Computed properties of Cr5Al2C3 (R-3m)

The starting structure is a calculated one, made by putting other elements into a structure from the Materials Project or the Crystallography Open Database and relaxing it with the learned potential PET-OMat.

VASP relaxed the cell in r2SCAN, with PBE PAW potentials (C, Al, Cr), a 520 eV cutoff, Gaussian smearing of 0.1 eV. That geometry also served for BEEF-vdW (VASP). A copy was also relaxed with PBEsol (VASP) and the machine-learned potential SevenNet-l3i5.

Computing times, on virtual CPUs of a shared Intel Xeon server
Method | k-points | One run
r2SCAN (VASP) | 12×12×12 | not given
PBEsol (VASP) | 12×12×12 | not given
BEEF-vdW (VASP) | 12×12×12 | not given
SevenNet-l3i5 | n/a | 1.6 s on 1 CPU
PBEsol+DMFT (w2dynamics) | 14×14×14 | 17 min on 16 CPUs
One run is the wall time to compute the 10-atom cell from scratch, at fixed geometry with those k-points, plus any analysis of its bands, orbitals and charges, which differs between methods. DMFT's k-points and times are for primitive cells, which can have fewer atoms, and one run covers its bands and all the iterations of its loop.

r2SCAN tends to overstate a metal's moments. The formation energy's elemental references include diamond-cubic C. BEEF-vdW is a GGA with nonlocal correlation for dispersion forces, fitted with surface chemistry in mind. The density of states is a broadened average over interpolated bands, and can be 20% or more from the value at the Fermi level itself. The spins were started parallel, and another order may lie lower.

Property | r2SCAN | PBEsol | SevenNet-l3i5 | BEEF-vdW
Formation energy (eV/atom) | −0.058 | −0.173 | −0.213 | n/a
Spin moment per atom (μB) | 0.91 | 0.17 | n/a | 0.39
Volume per atom (Å³) | 11.14 | 10.34 | 10.66 | n/a
Bulk modulus (GPa) | n/a | n/a | 199 | n/a
Density of states at E_F (states/eV per atom) | 0.80 | 0.91 | n/a | 0.91

It has no band gap in r2SCAN, and the states at the Fermi level are mainly Cr d. Dynamical mean-field theory (PBEsol+DMFT in w2dynamics; U = 4.5 eV and J = 0.7 eV on Cr d) describes the paramagnet at 600 K. Such results depend on U and J. The paramagnet is a Fermi liquid. It has a mass enhancement of 1.6 and no large unscreened d moment.

At 0 K, SevenNet-l3i5 finds it unstable, with imaginary vibration in a supercell of 40 atoms (down to 96i cm⁻¹).

The crystal is trigonal, R-3m (No. 166, hexagonal axes), with a = 2.912 Å, c = 45.498 Å. Its sites are C 3b (0, 0, 1/2), 6c (0, 0, 0.3606); Al 6c (0, 0, 0.0964); Cr 3a (0, 0, 0), 6c (0, 0, 0.1907), 6c (0, 0, 0.2837).